Cubic TiAg3 from first principles

TiAg3 was modelled from VAg3 (Pm-3m; itself made from VZn3 by substitution) by replacing V by Ti.

Method
The geometry is from PBE (VASP, 500 eV cutoff) under symmetry constraints. Single-point runs followed with r2SCAN (GPAW). Values from the machine-learned potential MACE-MPA-0 and LDA (GPAW) follow a separate relaxation.

Computing times, on virtual CPUs of a shared server
Method | k-points | One run
PBE (VASP) | 9×9×9 | not given
LDA (GPAW) | 9×9×9 | 1.7 min on 2 CPUs
r2SCAN (GPAW) | 9×9×9 | 2.7 min on 4 CPUs
MACE-MPA-0 | n/a | under 1 s on 1 CPU
One run is the wall time to compute the 4-atom cell from scratch, at fixed geometry with those k-points, plus any analysis of its bands, orbitals and charges, which differs between methods.

The density of states is a broadened average over interpolated bands, and can be 20% or more from the value at the Fermi level itself. The Fermi velocity is from interpolated bands, which at times puts it 10 to 20% too low. Bulk TiAg3 was computed with parallel spins. At its relaxed geometry under PBE, the lower of two antiparallel starts ends about 60 meV per magnetic atom higher, and no other order was tried.

Structure
data_TiAg3
_symmetry_space_group_name_H-M 'Pm-3m'
_symmetry_Int_Tables_number 221
_cell_length_a 4.164
_cell_length_b 4.164
_cell_length_c 4.164
_cell_angle_alpha 90
_cell_angle_beta 90
_cell_angle_gamma 90
loop_
_atom_site_label
_atom_site_fract_x
_atom_site_fract_y
_atom_site_fract_z
Ti1 0 0 0
Ag1 0 0.5 0.5

Properties
Property | PBE | MACE-MPA-0 | r2SCAN | LDA
Formation energy (eV/atom) | 0.208 | 0.213 | n/a | 0.209
Spin moment per atom (μB) | 0.54 | n/a | 0.57 | 0.45
Volume per atom (Å³) | 18.05 | 17.90 | n/a | 16.35
Bulk modulus (GPa) | 92 | 85 | n/a | n/a
Density of states at E_F (states/eV per atom) | 1.38 | n/a | 0.95 | 1.46
Shear modulus (GPa) | 17 | 20 | n/a | n/a
Highest phonon at Γ (cm⁻¹) | 174 | 142 | n/a | n/a
Mean Fermi velocity (10⁵ m/s) | 2.4 | n/a | 3.4 | 2.3

It has no band gap in PBE, and the states at the Fermi level are mainly Ti d.

Stability
At 0 K, PBE finds no imaginary vibration at the zone centre. In PBE it is unstable against its elements.